Monoclinic CsV2PtAu from first principles

The starting structure is that of BaPt2Ga2 (P21/c), with Ga replaced by V, Ba replaced by Cs, and the Pt on one of its sites replaced by Au.

VASP relaxed the atoms and the lattice in PBE, with PBE PAW potentials (V_pv, Cs_sv, Pt, Au), a 520 eV cutoff, Gaussian smearing of 0.1 eV and 3×4×3 k-points along the computed cell's own vectors. The spins are collinear and spin–orbit coupling is left out, so no moment has an orbital part. An atom's moment is the part within a sphere round it, so the atoms' moments needn't add up to the cell's. In a test, such moments on V to Ni lay typically 0.2 to 0.4 μB from measured ordered moments. In a test, a search of spin orders like the one below ended with antiparallel spins for three in four known antiferromagnets, and with parallel ones for seven in eight ferromagnets.

Computing times, on virtual CPUs of a shared Intel Xeon server
Method | k-points | Work | Runs | Total CPU time
PBE (VASP) | 3×4×3 | 1 cell of 20 atoms, relaxed | 12 | 17 h
A total includes any relaxation, mostly from another method's geometry, and further runs for band edges, spin states, other properties or references, whose cells and meshes can differ.

The PBE formation energy is against the pure elements, each relaxed by the same method, and has no fitted corrections. In a test on known compounds, such values lay typically 0.05 eV per atom from measured enthalpies, and over 0.18 in one case of ten.

The crystal is monoclinic (P21/c). Its 20-atom cell in extended XYZ format, in Å:
20
Lattice="8.3052 0 -0.1022 0 7.5087 0 -0.9119 0 8.6723" pbc="T T T"
V 4.044 0.763 7.588
V 0.106 6.936 7.731
V 4.5 2.992 3.252
V 3.349 6.746 0.982
V 6.831 3.181 5.176
V 7.287 0.573 0.839
V 2.894 4.517 5.318
V 0.562 4.327 3.395
Cs 1.609 0.833 4.351
Cs 5.329 4.587 8.556
Cs 2.065 2.922 0.015
Cs 5.785 6.676 4.219
Pt 4.889 1.145 1.392
Pt 2.505 6.363 7.178
Pt 2.961 4.9 2.842
Pt 4.433 2.609 5.728
Au 0.781 6.292 1.608
Au 0.325 4.971 5.944
Au 6.612 1.217 6.963
Au 7.068 2.538 2.626

Spin moments in μB, in the same order of atoms:
PBE: 1.91 2.30 1.91 −1.91 −2.30 −2.30 −1.91 2.30 0.00 0.00 0.00 0.00 0.01 −0.01 −0.01 0.01 0.02 0.02 −0.02 −0.02

Property | Method and value
Net spin moment of the 20-atom cell | PBE gives 0.00 μB
Formation energy | PBE gives 0.319 eV/atom
Volume | PBE gives 27.01 Å³ per atom

In PBE the state given has antiparallel spins that cancel, and no gap or one of under 0.1 eV. Its spins started with sizes of 2.5 μB on V. The crystal was first relaxed from a start with parallel spins, and two other patterns of signs were then tried at that geometry. The lower lay 49 meV per atom of V below the first state, so it was relaxed in its turn and is the one given. The first had parallel spins, with a net moment of 19.89 μB for this cell. An order that wasn't tried may lie lower. The relaxation kept the symmetry of the atoms and their starting spins. Any distortions of under 0.02 Å were then averaged out.

As the formation energy is positive, the crystal is unstable against its elements in this method.